Relaxed structures: CoAu2Cu

In CoAu2Cu at 3 GPa, every Co atom was replaced by Fe or Ni. Each began in the structure of CoAu2Cu, and the atoms and the lattice relaxed at 3 GPa within its symmetry.

CoAu2Cu (C2/m), at 3 GPa, spin-polarized, relaxed in PBEsol (GPAW):
{"group": "C2/m", "cell": {"a": 8.635, "b": 2.743, "c": 4.896, "beta": 99.96}, "sites": [["Au", "4i", 0.2485, 0, 0.2484], ["Co", "2b", 0, 0.5, 0], ["Cu", "2c", 0, 0, 0.5]]}

FeAu2Cu (C2/m), at 3 GPa, spin-polarized, relaxed in PBEsol (GPAW):
{"group": "C2/m", "cell": {"a": 8.722, "b": 2.758, "c": 4.901, "beta": 99.81}, "sites": [["Au", "4i", 0.25, 0, 0.2496], ["Cu", "2c", 0, 0, 0.5], ["Fe", "2b", 0, 0.5, 0]]}

NiAu2Cu (C2/m), at 3 GPa, relaxed in PBEsol (GPAW):
{"group": "C2/m", "cell": {"a": 8.56, "b": 2.792, "c": 4.82, "beta": 100.87}, "sites": [["Au", "4i", 0.2484, 0, 0.2482], ["Cu", "2c", 0, 0, 0.5], ["Ni", "2b", 0, 0.5, 0]]}
